Relaxed structures: Sc4NO3

In Sc4NO3, every Sc atom was replaced by Y or Lu. Each began in the structure of Sc4NO3, and the atoms and the lattice relaxed within its symmetry.

Sc4NO3 (Pm-3m), relaxed in optB86b-vdW (VASP):
{"group": "Pm-3m", "cell": {"a": 4.452}, "sites": [["N", "1b", 0.5, 0.5, 0.5], ["O", "3d", 0, 0, 0.5], ["Sc", "1a", 0, 0, 0], ["Sc", "3c", 0, 0.5, 0.5]]}

Sc4NO3 (Pm-3m), relaxed in OFR2 (VASP):
{"group": "Pm-3m", "cell": {"a": 4.44}, "sites": [["N", "1b", 0.5, 0.5, 0.5], ["O", "3d", 0, 0, 0.5], ["Sc", "1a", 0, 0, 0], ["Sc", "3c", 0, 0.5, 0.5]]}

Sc4NO3 (Pm-3m), relaxed in TPSS (VASP):
{"group": "Pm-3m", "cell": {"a": 4.468}, "sites": [["N", "1b", 0.5, 0.5, 0.5], ["O", "3d", 0, 0, 0.5], ["Sc", "1a", 0, 0, 0], ["Sc", "3c", 0, 0.5, 0.5]]}

Sc4NO3 (Pm-3m), relaxed in HSE12s+SOC (our DFT code):
{"group": "Pm-3m", "cell": {"a": 4.429}, "sites": [["N", "1b", 0.5, 0.5, 0.5], ["O", "3d", 0, 0, 0.5], ["Sc", "1a", 0, 0, 0], ["Sc", "3c", 0, 0.5, 0.5]]}

Sc4NO3 (Pm-3m), relaxed in AM05 (SIESTA):
{"group": "Pm-3m", "cell": {"a": 4.431}, "sites": [["N", "1b", 0.5, 0.5, 0.5], ["O", "3d", 0, 0, 0.5], ["Sc", "1a", 0, 0, 0], ["Sc", "3c", 0, 0.5, 0.5]]}

Y4NO3 (Pm-3m), relaxed in optB86b-vdW (VASP):
{"group": "Pm-3m", "cell": {"a": 4.804}, "sites": [["N", "1b", 0.5, 0.5, 0.5], ["O", "3d", 0, 0, 0.5], ["Y", "1a", 0, 0, 0], ["Y", "3c", 0, 0.5, 0.5]]}

Y4NO3 (Pm-3m), relaxed in OFR2 (VASP):
{"group": "Pm-3m", "cell": {"a": 4.787}, "sites": [["N", "1b", 0.5, 0.5, 0.5], ["O", "3d", 0, 0, 0.5], ["Y", "1a", 0, 0, 0], ["Y", "3c", 0, 0.5, 0.5]]}

Y4NO3 (Pm-3m), relaxed in TPSS (VASP):
{"group": "Pm-3m", "cell": {"a": 4.818}, "sites": [["N", "1b", 0.5, 0.5, 0.5], ["O", "3d", 0, 0, 0.5], ["Y", "1a", 0, 0, 0], ["Y", "3c", 0, 0.5, 0.5]]}

Y4NO3 (Pm-3m), relaxed in HSE12s+SOC (our DFT code):
{"group": "Pm-3m", "cell": {"a": 4.788}, "sites": [["N", "1b", 0.5, 0.5, 0.5], ["O", "3d", 0, 0, 0.5], ["Y", "1a", 0, 0, 0], ["Y", "3c", 0, 0.5, 0.5]]}

Y4NO3 (Pm-3m), relaxed in AM05 (SIESTA):
{"group": "Pm-3m", "cell": {"a": 4.79}, "sites": [["N", "1b", 0.5, 0.5, 0.5], ["O", "3d", 0, 0, 0.5], ["Y", "1a", 0, 0, 0], ["Y", "3c", 0, 0.5, 0.5]]}

Lu4NO3 (Pm-3m), relaxed in optB86b-vdW (VASP):
{"group": "Pm-3m", "cell": {"a": 4.684}, "sites": [["Lu", "1a", 0, 0, 0], ["Lu", "3c", 0, 0.5, 0.5], ["N", "1b", 0.5, 0.5, 0.5], ["O", "3d", 0, 0, 0.5]]}

Lu4NO3 (Pm-3m), relaxed in OFR2 (VASP):
{"group": "Pm-3m", "cell": {"a": 4.664}, "sites": [["Lu", "1a", 0, 0, 0], ["Lu", "3c", 0, 0.5, 0.5], ["N", "1b", 0.5, 0.5, 0.5], ["O", "3d", 0, 0, 0.5]]}

Lu4NO3 (Pm-3m), relaxed in HSE12s+SOC (our DFT code):
{"group": "Pm-3m", "cell": {"a": 4.687}, "sites": [["Lu", "1a", 0, 0, 0], ["Lu", "3c", 0, 0.5, 0.5], ["N", "1b", 0.5, 0.5, 0.5], ["O", "3d", 0, 0, 0.5]]}

Lu4NO3 (Pm-3m), held on the lattice of Sc4NO3, relaxed in optB86b-vdW (VASP):
{"group": "Pm-3m", "cell": {"a": 4.452}, "sites": [["Lu", "1a", 0, 0, 0], ["Lu", "3c", 0, 0.5, 0.5], ["N", "1b", 0.5, 0.5, 0.5], ["O", "3d", 0, 0, 0.5]]}

Lu4NO3 (Pm-3m), held on the lattice of Sc4NO3, relaxed in OFR2 (VASP):
{"group": "Pm-3m", "cell": {"a": 4.44}, "sites": [["Lu", "1a", 0, 0, 0], ["Lu", "3c", 0, 0.5, 0.5], ["N", "1b", 0.5, 0.5, 0.5], ["O", "3d", 0, 0, 0.5]]}

Lu4NO3 (Pm-3m), held on the lattice of Sc4NO3, relaxed in TPSS (VASP):
{"group": "Pm-3m", "cell": {"a": 4.468}, "sites": [["Lu", "1a", 0, 0, 0], ["Lu", "3c", 0, 0.5, 0.5], ["N", "1b", 0.5, 0.5, 0.5], ["O", "3d", 0, 0, 0.5]]}

Lu4NO3 (Pm-3m), held on the lattice of Sc4NO3, relaxed in HSE12s+SOC (our DFT code):
{"group": "Pm-3m", "cell": {"a": 4.429}, "sites": [["Lu", "1a", 0, 0, 0], ["Lu", "3c", 0, 0.5, 0.5], ["N", "1b", 0.5, 0.5, 0.5], ["O", "3d", 0, 0, 0.5]]}
